Relaxed structures: TiGe2

Films of TiGe2 with (010) faces were cut to different thicknesses. Each has the bulk's composition, and bare surfaces. The in-plane lattice was held at the bulk's, and all atoms relaxed.

TiGe2 (Immm), relaxed in PBEsol (GPAW):
{"group": "Immm", "cell": {"a": 3.074, "b": 3.515, "c": 8.709}, "sites": [["Ge", "4i", 0, 0, 0.3378], ["Ti", "2a", 0, 0, 0]]}

The (010) surface of TiGe2 (Immm), 3.5 Å film, relaxed in PBEsol (GPAW):
6
Lattice="8.7091 0 0 0 3.0743 0 0 0 14.7574" pbc="T T F"
Ge 2.196 1.537 6.278
Ge 6.514 1.537 6.278
Ti 0 0 7.026
Ti 4.355 1.537 7.731
Ge 2.159 0 8.479
Ge 6.55 0 8.479

The (010) surface of TiGe2 (Immm), 5.3 Å film, relaxed in PBEsol (GPAW):
9
Lattice="8.7091 0 0 0 3.0743 0 0 0 16.5148" pbc="T T F"
Ge 1.519 1.537 6.431
Ge 7.19 1.537 6.431
Ti 4.355 1.537 6.819
Ti 0 0 8.257
Ge 2.739 0 8.257
Ge 5.97 0 8.257
Ti 4.355 1.537 9.696
Ge 1.519 1.537 10.083
Ge 7.19 1.537 10.083

The (010) surface of TiGe2 (Immm), 7.0 Å film, relaxed in PBEsol (GPAW):
12
Lattice="8.7091 0 0 0 3.0743 0 0 0 18.2721" pbc="T T F"
Ge 1.689 1.537 6.435
Ge 7.02 1.537 6.435
Ti 4.355 1.537 6.555
Ti 0 0 8.083
Ge 2.962 0 8.293
Ge 5.748 0 8.293
Ge 1.393 1.537 9.979
Ge 7.316 1.537 9.979
Ti 4.355 1.537 10.189
Ti 0 0 11.717
Ge 2.665 0 11.837
Ge 6.044 0 11.837

The (010) surface of TiGe2 (Immm), 8.8 Å film, relaxed in PBEsol (GPAW):
15
Lattice="8.7091 0 0 0 3.0743 0 0 0 20.0295" pbc="T T F"
Ge 1.655 1.537 6.42
Ge 7.055 1.537 6.42
Ti 4.355 1.537 6.615
Ti 0 0 8.069
Ge 2.893 0 8.272
Ge 5.816 0 8.272
Ge 1.318 1.537 10.015
Ti 4.355 1.537 10.015
Ge 7.391 1.537 10.015
Ge 2.893 0 11.758
Ge 5.816 0 11.758
Ti 0 0 11.961
Ti 4.355 1.537 13.414
Ge 1.655 1.537 13.609
Ge 7.055 1.537 13.609
